Ta2V2CN3 (P3m1)

Ta2V2CN3 was modelled from Ta2Nb2CN3 (P3m1; itself made from NbN by substitution) by replacing Nb by V.

Method
Quantum ESPRESSO relaxed the cell in PBE, with GBRV 1.5 ultrasoft PBE pseudopotentials, cutoffs of 50 Ry for the orbitals and 400 Ry for the density, and Gaussian smearing of 0.1 eV. A copy was also relaxed with the machine-learned potential MACE-MPA-0.

Computing times, on virtual CPUs of a shared server
Method | k-points | One run
PBE (Quantum ESPRESSO) | 14×14×3 | 1.9 min on 4 CPUs
SCAN (VASP) | 14×14×3 | not given
MACE-MPA-0 | n/a | under 1 s on 1 CPU
One run is the wall time to compute the 8-atom cell from scratch, at fixed geometry with those k-points, plus any analysis of its bands, orbitals and charges, which differs between methods.

The density of states is a broadened average over interpolated bands, and can be 20% or more from the value at the Fermi level itself. The formation energy's elemental references include diamond-cubic C.

Structure
Trigonal, P3m1 (No. 156), with a = 2.918 Å, c = 10.678 Å
C 1a (0, 0, 0.2424)
N 1a (0, 0, 0.7443), 1a (0, 0, 0.0048), 1a (0, 0, 0.5073)
V 1c (2/3, 1/3, 0.6244), 1c (2/3, 1/3, 0.1292)
Ta 1b (1/3, 2/3, 0.8765), 1b (1/3, 2/3, 0.3712)

Properties
Property | Method and value
Formation energy (eV/atom) | PBE gives −0.883, MACE-MPA-0 gives −0.892
Volume per atom (Å³) | PBE gives 9.85, MACE-MPA-0 gives 9.73
Bulk modulus (GPa) | MACE-MPA-0 gives 262
Density of states at E_F (states/eV per atom) | PBE gives 0.40

It has no band gap in PBE, and the states at the Fermi level are mainly V d and Ta d.

Stability
At 0 K, MACE-MPA-0 finds no imaginary vibration in a supercell of 32 atoms.